Relaxed structures: AgSe

In AgSe, a fraction x of the Se atoms was replaced by S. Every composition used one cell of 8 atoms with 4 of these sites, and the atoms and the lattice relaxed.

AgSe (C2/m), relaxed in r2SCAN (our DFT code):
{"group": "C2/m", "cell": {"a": 7.388, "b": 3.813, "c": 6.809, "beta": 113.39}, "sites": [["Ag", "2a", 0, 0, 0], ["Ag", "2d", 0, 0.5, 0.5], ["Se", "4i", 0.1864, 0, 0.7519]]}

AgSe (C2/m), relaxed in PBEsol (our DFT code):
{"group": "C2/m", "cell": {"a": 7.08, "b": 3.785, "c": 6.655, "beta": 112.37}, "sites": [["Ag", "2a", 0, 0, 0], ["Ag", "2d", 0, 0.5, 0.5], ["Se", "4i", 0.2007, 0, 0.753]]}

AgSe (C2/m), relaxed in AM05 (VASP):
{"group": "C2/m", "cell": {"a": 7.361, "b": 3.794, "c": 6.719, "beta": 114.45}, "sites": [["Ag", "2a", 0, 0, 0], ["Ag", "2d", 0, 0.5, 0.5], ["Se", "4i", 0.1864, 0, 0.7562]]}

AgSe (C2/m), relaxed in r2SCAN-L (VASP):
{"group": "C2/m", "cell": {"a": 7.433, "b": 3.84, "c": 6.845, "beta": 113.31}, "sites": [["Ag", "2a", 0, 0, 0], ["Ag", "2d", 0, 0.5, 0.5], ["Se", "4i", 0.1873, 0, 0.7522]]}

AgSe (C2/m), relaxed in HISS (our DFT code) (doubtful: it relaxed to a cell whose proportions differ from the given one's by over 8%):
{"group": "C2/m", "cell": {"a": 8.021, "b": 3.845, "c": 6.622, "beta": 114.3}, "sites": [["Ag", "2a", 0, 0, 0], ["Ag", "2d", 0, 0.5, 0.5], ["Se", "4i", 0.1653, 0, 0.7446]]}

AgSe (C2/m), relaxed in HSE06 (our DFT code) (doubtful: it relaxed to a cell whose proportions differ from the given one's by over 8%):
{"group": "C2/m", "cell": {"a": 8.036, "b": 3.856, "c": 6.631, "beta": 114.54}, "sites": [["Ag", "2a", 0, 0, 0], ["Ag", "2d", 0, 0.5, 0.5], ["Se", "4i", 0.1671, 0, 0.7474]]}

Ag4Se3S (Pm), unstable to distortion according to a learned potential, relaxed in PBEsol (our DFT code):
{"group": "Pm", "cell": {"a": 6.623, "b": 3.734, "c": 7.153, "beta": 113.25}, "sites": [["Ag", "1a", 0.4997, 0, 0.501], ["Ag", "1a", 0.9951, 0, 0.0025], ["Ag", "1b", 0.5106, 0.5, 0.0099], ["Ag", "1b", 0.9906, 0.5, 0.4897], ["S", "1a", 0.7537, 0, 0.1865], ["Se", "1a", 0.2488, 0, 0.812], ["Se", "1b", 0.2451, 0.5, 0.3027], ["Se", "1b", 0.7565, 0.5, 0.6958]]}

Ag4Se3S (Pm), unstable to distortion according to a learned potential, relaxed in r2SCAN-L (VASP):
{"group": "Pm", "cell": {"a": 6.787, "b": 3.784, "c": 7.374, "beta": 113.19}, "sites": [["Ag", "1a", 0.5005, 0, 0.4989], ["Ag", "1a", 0.9945, 0, 0.0033], ["Ag", "1b", 0.5107, 0.5, 0.0091], ["Ag", "1b", 0.9914, 0.5, 0.4905], ["S", "1a", 0.7507, 0, 0.1809], ["Se", "1a", 0.2513, 0, 0.8192], ["Se", "1b", 0.2464, 0.5, 0.3083], ["Se", "1b", 0.7544, 0.5, 0.6898]]}

Ag2SeS (Cm), relaxed in r2SCAN (our DFT code):
{"group": "Cm", "cell": {"a": 7.24, "b": 3.706, "c": 6.728, "beta": 113.4}, "sites": [["Ag", "2a", 0.0085, 0.5, 0.5103], ["Ag", "2a", 0.4937, 0.5, 0.9869], ["S", "2a", 0.1828, 0, 0.7534], ["Se", "2a", 0.315, 0.5, 0.2495]]}

Ag2SeS (Cm), relaxed in PBEsol (our DFT code):
{"group": "Cm", "cell": {"a": 7.07, "b": 3.679, "c": 6.608, "beta": 113.5}, "sites": [["Ag", "2a", 0.0075, 0, 0.0139], ["Ag", "2a", 0.4894, 0, 0.4898], ["S", "2a", 0.3113, 0.5, 0.2433], ["Se", "2a", 0.1918, 0, 0.753]]}

Ag2SeS (Cm), relaxed in AM05 (VASP):
{"group": "Cm", "cell": {"a": 7.211, "b": 3.682, "c": 6.649, "beta": 114.48}, "sites": [["Ag", "2a", 0.0072, 0, 0.014], ["Ag", "2a", 0.4899, 0, 0.4892], ["S", "2a", 0.3183, 0.5, 0.2421], ["Se", "2a", 0.1846, 0, 0.7546]]}

Ag2SeS (Cm), relaxed in r2SCAN-L (VASP):
{"group": "Cm", "cell": {"a": 7.269, "b": 3.725, "c": 6.759, "beta": 113.27}, "sites": [["Ag", "2a", 0.0088, 0.5, 0.5108], ["Ag", "2a", 0.4931, 0.5, 0.986], ["S", "2a", 0.1844, 0, 0.754], ["Se", "2a", 0.3137, 0.5, 0.2492]]}

Ag2SeS (Cm), relaxed in HISS (our DFT code) (doubtful: it relaxed to a cell whose proportions differ from the given one's by over 8%):
{"group": "Cm", "cell": {"a": 7.849, "b": 3.691, "c": 6.564, "beta": 112.92}, "sites": [["Ag", "2a", 0.0081, 0.5, 0.5103], ["Ag", "2a", 0.4932, 0.5, 0.9858], ["S", "2a", 0.1619, 0, 0.7434], ["Se", "2a", 0.3368, 0.5, 0.2605]]}

Ag2SeS (Cm), relaxed in HSE06 (our DFT code) (doubtful: it relaxed to a cell whose proportions differ from the given one's by over 8%):
{"group": "Cm", "cell": {"a": 7.853, "b": 3.716, "c": 6.566, "beta": 113.5}, "sites": [["Ag", "2a", 0.0075, 0.5, 0.5103], ["Ag", "2a", 0.4947, 0.5, 0.987], ["S", "2a", 0.1637, 0, 0.7463], ["Se", "2a", 0.3341, 0.5, 0.2563]]}

Ag4SeS3 (Pm), unstable to distortion according to a learned potential, relaxed in PBEsol (our DFT code):
{"group": "Pm", "cell": {"a": 6.538, "b": 3.636, "c": 7.043, "beta": 113.5}, "sites": [["Ag", "1a", 0.4996, 0, 0.4994], ["Ag", "1a", 0.9947, 0, 0.0023], ["Ag", "1b", 0.5108, 0.5, 0.0106], ["Ag", "1b", 0.9917, 0.5, 0.4907], ["S", "1a", 0.7581, 0, 0.1924], ["S", "1b", 0.2481, 0.5, 0.3165], ["S", "1b", 0.7518, 0.5, 0.6808], ["Se", "1a", 0.2453, 0, 0.8073]]}

Ag4SeS3 (Pm), unstable to distortion according to a learned potential, relaxed in r2SCAN-L (VASP):
{"group": "Pm", "cell": {"a": 6.68, "b": 3.678, "c": 7.216, "beta": 113.14}, "sites": [["Ag", "1a", 0.5001, 0, 0.4988], ["Ag", "1a", 0.994, 0, 0.0026], ["Ag", "1b", 0.5104, 0.5, 0.0103], ["Ag", "1b", 0.9922, 0.5, 0.4904], ["S", "1a", 0.7554, 0, 0.1894], ["S", "1b", 0.2516, 0.5, 0.3205], ["S", "1b", 0.7489, 0.5, 0.6765], ["Se", "1a", 0.2473, 0, 0.8116]]}

AgS (C2/m), relaxed in r2SCAN (our DFT code):
{"group": "C2/m", "cell": {"a": 7.117, "b": 3.613, "c": 6.609, "beta": 113.36}, "sites": [["Ag", "2a", 0, 0, 0], ["Ag", "2d", 0, 0.5, 0.5], ["S", "4i", 0.1804, 0, 0.7507]]}

AgS (C2/m), relaxed in PBEsol (our DFT code):
{"group": "C2/m", "cell": {"a": 6.966, "b": 3.589, "c": 6.495, "beta": 113.67}, "sites": [["Ag", "2a", 0, 0, 0], ["Ag", "2d", 0, 0.5, 0.5], ["S", "4i", 0.1857, 0, 0.7541]]}

AgS (C2/m), relaxed in AM05 (VASP):
{"group": "C2/m", "cell": {"a": 7.099, "b": 3.588, "c": 6.529, "beta": 114.46}, "sites": [["Ag", "2a", 0, 0, 0], ["Ag", "2d", 0, 0.5, 0.5], ["S", "4i", 0.1788, 0, 0.7548]]}

AgS (C2/m), relaxed in r2SCAN-L (VASP):
{"group": "C2/m", "cell": {"a": 7.125, "b": 3.63, "c": 6.627, "beta": 113.26}, "sites": [["Ag", "2a", 0, 0, 0], ["Ag", "2d", 0, 0.5, 0.5], ["S", "4i", 0.1827, 0, 0.7513]]}

AgS (C2/m), relaxed in HSE06 (our DFT code) (doubtful: it relaxed to a cell whose proportions differ from the given one's by over 8%):
{"group": "C2/m", "cell": {"a": 7.823, "b": 3.589, "c": 6.45, "beta": 111.44}, "sites": [["Ag", "2a", 0, 0, 0], ["Ag", "2d", 0, 0.5, 0.5], ["S", "4i", 0.1568, 0, 0.738]]}

AgS (C2/m), relaxed in LDA (CP2K) (doubtful: it relaxed to a cell whose proportions differ from the given one's by over 8%):
{"group": "C2/m", "cell": {"a": 6.35, "b": 3.628, "c": 6.315, "beta": 109.68}, "sites": [["Ag", "2a", 0, 0, 0], ["Ag", "2d", 0, 0.5, 0.5], ["S", "4i", 0.2328, 0, 0.7501]]}
